Tetragonal ScHfIr2 from first principles

The starting structure is a calculated one from the Open Quantum Materials Database.

Our DFT code relaxed the cell in PBEsol, with our DFT code's soft PAW datasets, plane waves to 420 eV, Gaussian smearing of 0.1 eV. A copy was also relaxed with the machine-learned potential SevenNet-l3i5.

Computing times, on virtual CPUs of a shared AMD EPYC server
Method | k-points | One run
PBEsol (our DFT code) | 11×11×5 | 16 s on 1 CPU
r2SCAN (our DFT code) | 11×11×5 | 28 s on 1 CPU
MS1 (VASP) | 11×11×5 | not given
HSE06 (our DFT code) | 9×9×4 | 48 s on 2 CPUs
SevenNet-l3i5 | n/a | under 1 s on 1 CPU
One run is the wall time to compute the 4-atom cell from scratch, at fixed geometry with those k-points, plus any analysis of its bands, orbitals and charges, which differs between methods.

PBEsol: This metal's shear constants change too much with the k-mesh or smearing to give. The plasma energy is the unscreened one, from the bands' slopes on the Fermi surface, which was sampled on a fine grid of its own, and not on the k-mesh. It is not the plasmon's energy, which is shifted by transitions between bands. Among metals that have been measured, Drude fits to optical data mostly come within 10% of such values for simple and noble metals. They are up to about 40% lower for transition metals and their compounds, and lower still for strongly correlated ones. The mean over directions is a root mean square, and can be far from the value in any one direction: here the values in the basal plane and along c differ by a factor of up to 1.9. Spin-orbit coupling can matter with Hf and Ir: in tests on metals with 5d elements, it lowered the plasma energy by 5% typically and 17% at most. The resistivity is only the part that phonons cause in a perfect, ordered crystal, by the Boltzmann equation with harmonic phonons and no thermal expansion. In tests, half of 74 compounds measured 1.1 to 2 times r2SCAN's value, or 1.2 to 2.1 times PBEsol's, in part from their defects. A quarter measured more, carbides often several times as much, and a few about a third less than was computed. Spin-orbit coupling is left out, and can matter with Hf or Ir: in tests with Ta, W, Re, Ir and Pt, leaving it out put the resistivity 4 to 36% low. The mean over directions is the inverse of the mean conductivity, and is near a polycrystal's value.

data_ScHfIr2
_symmetry_space_group_name_H-M 'P4/mmm'
_symmetry_Int_Tables_number 123
_cell_length_a 3.105
_cell_length_b 3.105
_cell_length_c 6.924
_cell_angle_alpha 90
_cell_angle_beta 90
_cell_angle_gamma 90
loop_
_atom_site_label
_atom_site_fract_x
_atom_site_fract_y
_atom_site_fract_z
Sc1 0 0 0
Hf1 0 0 0.5
Ir1 0.5 0.5 0.2524

Property | Method and value
Formation energy (eV/atom) | PBEsol gives −0.943, SevenNet-l3i5 gives −1.023
Volume per atom (Å³) | PBEsol gives 16.69, SevenNet-l3i5 gives 17.47
Resistivity from phonons at 300 K (mean over directions), in μΩ cm | PBEsol gives 12.8
Drude plasma energy (mean over directions), in eV | PBEsol gives 5.46

It has no band gap in PBEsol, and the states at the Fermi level are mainly Ir d and Hf d. It has none in HSE06 either.

At 0 K, PBEsol finds no imaginary vibration in a supercell of 128 atoms, though r2SCAN in our DFT code finds an imaginary vibration in a supercell of 128 atoms, which may only come from too few k-points.